Crystal record: Ti2SeS5 (Pm)

Ti2SeS5 was modelled from TiS3 (P21/m) by replacing 16.7% of the S by Se in an ordered pattern.

Method
VASP relaxed the cell in HSE06+D3, with PBE PAW potentials (S, Ti_sv, Se), a 450 eV cutoff, Gaussian smearing of 0.1 eV, 25% exact exchange screened at 0.2 1/Å, and energies, forces and stresses corrected to twice the k-points along each axis by r2SCAN's change. That geometry also served for MVS (VASP). A copy was also relaxed with r2SCAN+D3(BJ) (VASP).

Computing times, on virtual CPUs of a shared Intel Xeon server
Method | k-points | One run
HSE06+D3 (VASP) | 3×5×2 | 5 min on 8 CPUs
r2SCAN+D3(BJ) (VASP) | 8×12×5 | 5.8 min on 2 CPUs
MVS (VASP) | 8×12×5 | 11 min on 1 CPU
One run is the wall time to compute the 8-atom cell from scratch, at fixed geometry with those k-points, plus any analysis of its bands, orbitals and charges, which differs between methods. Semilocal runs correct the energies, forces and stresses of HSE06+D3 (VASP) for a coarse k-mesh, and a single run's time leaves them out.

The formation energy's elemental references include the S8 molecule. HSE06+D3 (VASP): In tests on layered crystals, this functional mostly had a layer's own lattice within 1%, but put the layers 2 to 3% too far apart. MVS is the meta-GGA “made very simple”, a forerunner of SCAN. The HSE06+D3 k-mesh is coarse, which can put its gap about 0.05 eV off.

Properties
Property | HSE06+D3 | r2SCAN+D3(BJ) | MVS
Band gap (eV) | 1.09 | 0.55 | 0.52
Formation energy (eV/atom) | n/a | −1.189 | n/a
Volume per atom (Å³) | 19.07 | 19.03 | n/a
Harmonic-mean electron mass (m_e) | n/a | 0.818 | 0.805

In HSE06+D3 the gap is nearly direct; the valence edge is mainly S p and Ti d; the conduction edge is mainly Ti d. Local-orbital LDA in the program SIESTA disagrees on the band gap, giving 0.15 eV. Rev-vdW-DF2 in the program VASP disagrees on the band gap, giving 0.23 eV. The tight-binding model GFN1-xTB has no result, as it relaxes the crystal to another structure.

Stability
Its HSE06+D3 energy of mixing from TiS3 and TiSe3 in the P21/m structure is +5 meV/atom.

Structure
The crystal is monoclinic (Pm). Its primitive cell in extended XYZ format, in Å:
8
Lattice="4.9657 0 0.0273 0 3.4027 0 -1.1207 0 9.0213" pbc="T T T"
Se -0.765 2.552 7.511
S 4.653 0.851 1.74
S 2.06 2.552 7.216
S 1.7 0.851 1.687
S 3.183 2.552 4.091
S 0.684 0.851 4.928
Ti 0.698 2.552 3.178
Ti 3.166 0.851 5.843